Orthorhombic PdNi6AgIn4 from first principles

This crystal was derived from PdNi6AuIn4 (Pmm2; itself made from NiIn by substitution) by replacing Au by Ag.

Structure relaxed by PBE in a DFT program. Relaxed separately: the machine-learned potential PET-OMat-S and r2SCAN.

Computing times, on virtual CPUs of a shared Intel Xeon (Granite Rapids) server
Method | k-points | One run
PBE | 8×7×4 | 95 s on 4 CPUs
r2SCAN | 8×7×4 | 2.9 min on 2 CPUs
PET-OMat-S | n/a | under 1 s on 1 CPU
One run is the wall time to compute the 12-atom cell from scratch, at fixed geometry with those k-points, plus any analysis of its bands, orbitals and charges, which differs between methods.

A machine-learned potential finds that this structure, once disturbed, distorts and gains at least 11 meV per atom. The density of states is a broadened average over interpolated bands, and can be 20% or more from the value at the Fermi level itself. The properties listed below are for a state with no moment on Ni. The k-mesh alone can make changes of about 3% in the density of states, so its trend here is hardly resolved.

Method | Formation energy (eV/atom) | Volume per atom (Å³) | Density of states within 0.4 eV of E_F (states/eV per atom)
PBE | −0.017 | 16.98 | 0.75
PET-OMat-S | −0.029 | 16.89 | n/a
r2SCAN | −0.017 | 16.36 | 0.66

It has no band gap in PBE, and the states at the Fermi level are mainly Ni d.

At 0 K, PET-OMat-S finds it unstable, with imaginary vibration at the zone centre (down to 34i cm⁻¹).

{"space_group": "Pmm2 (No. 25)", "abc_angstrom": [4.432, 5.185, 8.868], "angles": [90, 90, 90], "sites": [["Ni", "1b", 0, 0.5, 0.9951], ["Ni", "2g", 0, 0.2479, 0.7462], ["Ni", "1a", 0, 0, 0.5048], ["Ni", "2g", 0, 0.2501, 0.2536], ["Pd", "1b", 0, 0.5, 0.5022], ["In", "1d", 0.5, 0.5, 0.8064], ["In", "1a", 0, 0, 0.9996], ["In", "1d", 0.5, 0.5, 0.1693], ["In", "1c", 0.5, 0, 0.3522], ["Ag", "1c", 0.5, 0, 0.6709]]}